Relaxed structures: Hf5MoCo4

In Hf5MoCo4, every Mo atom was replaced by Cr, Mn, Nb or W. Each began in the structure of Hf5MoCo4, and the atoms and the lattice relaxed within its symmetry.

Hf5CrCo4 (P4/mmm), spin-polarized, relaxed in PBEsol:
{"group": "P4/mmm", "cell": {"a": 3.128, "c": 15.598}, "sites": [["Co", "2h", 0.5, 0.5, 0.1005], ["Co", "2h", 0.5, 0.5, 0.2953], ["Cr", "1d", 0.5, 0.5, 0.5], ["Hf", "1a", 0, 0, 0], ["Hf", "2g", 0, 0, 0.1996], ["Hf", "2g", 0, 0, 0.3985]]}

Hf5CrCo4 (P4/mmm), spin-polarized, relaxed in HSE06 (doubtful):
{"group": "P4/mmm", "cell": {"a": 3.219, "c": 16.314}, "sites": [["Co", "2h", 0.5, 0.5, 0.0974], ["Co", "2h", 0.5, 0.5, 0.295], ["Cr", "1d", 0.5, 0.5, 0.5], ["Hf", "1a", 0, 0, 0], ["Hf", "2g", 0, 0, 0.196], ["Hf", "2g", 0, 0, 0.392]]}

Hf5MnCo4 (P4/mmm), spin-polarized, relaxed in PBEsol:
{"group": "P4/mmm", "cell": {"a": 3.121, "c": 15.495}, "sites": [["Co", "2h", 0.5, 0.5, 0.1015], ["Co", "2h", 0.5, 0.5, 0.2985], ["Hf", "1a", 0, 0, 0], ["Hf", "2g", 0, 0, 0.2012], ["Hf", "2g", 0, 0, 0.4018], ["Mn", "1d", 0.5, 0.5, 0.5]]}

Hf5MnCo4 (P4/mmm), spin-polarized, relaxed in HSE06:
{"group": "P4/mmm", "cell": {"a": 3.194, "c": 15.967}, "sites": [["Co", "2h", 0.5, 0.5, 0.1002], ["Co", "2h", 0.5, 0.5, 0.2997], ["Hf", "1a", 0, 0, 0], ["Hf", "2g", 0, 0, 0.2015], ["Hf", "2g", 0, 0, 0.4047], ["Mn", "1d", 0.5, 0.5, 0.5]]}

Hf5NbCo4 (P4/mmm), spin-polarized, relaxed in PBEsol:
{"group": "P4/mmm", "cell": {"a": 3.138, "c": 16.182}, "sites": [["Co", "2h", 0.5, 0.5, 0.0958], ["Co", "2h", 0.5, 0.5, 0.2841], ["Hf", "1a", 0, 0, 0], ["Hf", "2g", 0, 0, 0.1908], ["Hf", "2g", 0, 0, 0.3808], ["Nb", "1d", 0.5, 0.5, 0.5]]}

Hf5NbCo4 (P4/mmm), spin-polarized, relaxed in HSE06:
{"group": "P4/mmm", "cell": {"a": 3.191, "c": 16.963}, "sites": [["Co", "2h", 0.5, 0.5, 0.094], ["Co", "2h", 0.5, 0.5, 0.2848], ["Hf", "1a", 0, 0, 0], ["Hf", "2g", 0, 0, 0.189], ["Hf", "2g", 0, 0, 0.379], ["Nb", "1d", 0.5, 0.5, 0.5]]}

Hf5WCo4 (P4/mmm), spin-polarized, relaxed in PBEsol:
{"group": "P4/mmm", "cell": {"a": 3.164, "c": 15.677}, "sites": [["Co", "2h", 0.5, 0.5, 0.0975], ["Co", "2h", 0.5, 0.5, 0.289], ["Hf", "1a", 0, 0, 0], ["Hf", "2g", 0, 0, 0.1956], ["Hf", "2g", 0, 0, 0.3924], ["W", "1d", 0.5, 0.5, 0.5]]}

Hf5WCo4 (P4/mmm), spin-polarized, relaxed in HSE06:
{"group": "P4/mmm", "cell": {"a": 3.223, "c": 16.298}, "sites": [["Co", "2h", 0.5, 0.5, 0.0973], ["Co", "2h", 0.5, 0.5, 0.2922], ["Hf", "1a", 0, 0, 0], ["Hf", "2g", 0, 0, 0.1962], ["Hf", "2g", 0, 0, 0.3947], ["W", "1d", 0.5, 0.5, 0.5]]}
